HfZrNiP (Pm)

This crystal was built from Zr2CoP (P21/m) by making a 1 + 1 superlattice of Zr and Hf (010) planes (on the ordered crystal's own axes), then replacing Co by Ni.

How was it computed?
The geometry is from PBE (VASP, 450 eV cutoff) under symmetry constraints. Values from the machine-learned potential MACE-MPA-0 follow a separate relaxation.

Computing times, on virtual CPUs of a shared server
Method | k-points | One run
PBE (VASP) | 10×7×5 | 4.6 min on 2 CPUs
TPSS (VASP) | 10×7×5 | 6.7 min on 8 CPUs
MACE-MPA-0 | n/a | under 1 s on 1 CPU
One run is the wall time to compute the 8-atom cell from scratch, at fixed geometry with those k-points, plus any analysis of its bands, orbitals and charges, which differs between methods.

The density of states is a broadened average over interpolated bands, and can be 20% or more from the value at the Fermi level itself. The properties listed below are for a state with no moment on Ni. The formation energy's elemental references include orthorhombic P.

Where are the atoms?
data_HfZrNiP
_symmetry_space_group_name_H-M 'Pm'
_symmetry_Int_Tables_number 6
_cell_length_a 5.22
_cell_length_b 3.622
_cell_length_c 7.447
_cell_angle_alpha 90
_cell_angle_beta 110.07
_cell_angle_gamma 90
loop_
_atom_site_label
_atom_site_fract_x
_atom_site_fract_y
_atom_site_fract_z
P1 0.1404 0 0.7895
P2 0.859 0.5 0.2098
Ni1 0.6471 0 0.2912
Ni2 0.3549 0.5 0.7092
Hf1 0.221 0 0.4301
Zr1 0.7791 0.5 0.5712
Hf2 0.7154 0 0.9242
Zr2 0.2831 0.5 0.0749

What is known of its stability?
At 0 K, MACE-MPA-0 finds no imaginary vibration in a supercell of 32 atoms.

What does the calculation predict?
Formation energy (eV/atom): PBE gives −1.001, MACE-MPA-0 gives −0.997
Volume per atom (Å³): PBE gives 16.54, MACE-MPA-0 gives 16.36
Bulk modulus (GPa): MACE-MPA-0 gives 151
Density of states at E_F (states/eV per atom): PBE gives 0.68

It has no band gap in PBE, and the states at the Fermi level are mainly Ni d, Zr d and Hf d.